Relaxed structures: K2SeBr6

In K2SeBr6, every K atom was replaced by Rb, Ag, Cs or Tl. Each began in the structure of K2SeBr6, and the atoms and the lattice relaxed within its symmetry.

Rb2SeBr6 (Fm-3m), relaxed in r2SCAN (VASP):
{"group": "Fm-3m", "cell": {"a": 10.624}, "sites": [["Br", "24e", 0, 0, 0.2434], ["Rb", "8c", 0.25, 0.25, 0.25], ["Se", "4a", 0, 0, 0]]}

Rb2SeBr6 (Fm-3m), relaxed in LDA (CP2K):
{"group": "Fm-3m", "cell": {"a": 10.252}, "sites": [["Br", "24e", 0, 0, 0.2502], ["Rb", "8c", 0.25, 0.25, 0.25], ["Se", "4a", 0, 0, 0]]}

Ag2SeBr6 (Fm-3m), unstable to distortion according to a learned potential, relaxed in r2SCAN (VASP):
{"group": "Fm-3m", "cell": {"a": 10.073}, "sites": [["Ag", "8c", 0.25, 0.25, 0.25], ["Br", "24e", 0, 0, 0.2524], ["Se", "4a", 0, 0, 0]]}

Ag2SeBr6 (Fm-3m), unstable to distortion according to a learned potential, relaxed in LDA (CP2K):
{"group": "Fm-3m", "cell": {"a": 9.766}, "sites": [["Ag", "8c", 0.25, 0.25, 0.25], ["Br", "24e", 0, 0, 0.2571], ["Se", "4a", 0, 0, 0]]}

Cs2SeBr6 (Fm-3m), relaxed in LDA (CP2K):
{"group": "Fm-3m", "cell": {"a": 10.421}, "sites": [["Br", "24e", 0, 0, 0.2473], ["Cs", "8c", 0.25, 0.25, 0.25], ["Se", "4a", 0, 0, 0]]}

Tl2SeBr6 (Fm-3m), unstable to distortion according to a learned potential, relaxed in PBEsol (GPAW):
{"group": "Fm-3m", "cell": {"a": 10.221}, "sites": [["Br", "24e", 0, 0, 0.2505], ["Se", "4a", 0, 0, 0], ["Tl", "8c", 0.25, 0.25, 0.25]]}

Tl2SeBr6 (Fm-3m), unstable to distortion according to a learned potential, relaxed in LDA (CP2K):
{"group": "Fm-3m", "cell": {"a": 10.078}, "sites": [["Br", "24e", 0, 0, 0.2534], ["Se", "4a", 0, 0, 0], ["Tl", "8c", 0.25, 0.25, 0.25]]}

Tl2SeBr6 (Fm-3m), held on the lattice of K2SeBr6, relaxed in r2SCAN (VASP):
{"group": "Fm-3m", "cell": {"a": 10.49}, "sites": [["Br", "24e", 0, 0, 0.246], ["Se", "4a", 0, 0, 0], ["Tl", "8c", 0.25, 0.25, 0.25]]}

Tl2SeBr6 (Fm-3m), held on the lattice of K2SeBr6, relaxed in PBEsol (GPAW):
{"group": "Fm-3m", "cell": {"a": 10.35}, "sites": [["Br", "24e", 0, 0, 0.2482], ["Se", "4a", 0, 0, 0], ["Tl", "8c", 0.25, 0.25, 0.25]]}

Tl2SeBr6 (Fm-3m), held on the lattice of K2SeBr6, relaxed in LDA (CP2K):
{"group": "Fm-3m", "cell": {"a": 10.148}, "sites": [["Br", "24e", 0, 0, 0.2523], ["Se", "4a", 0, 0, 0], ["Tl", "8c", 0.25, 0.25, 0.25]]}
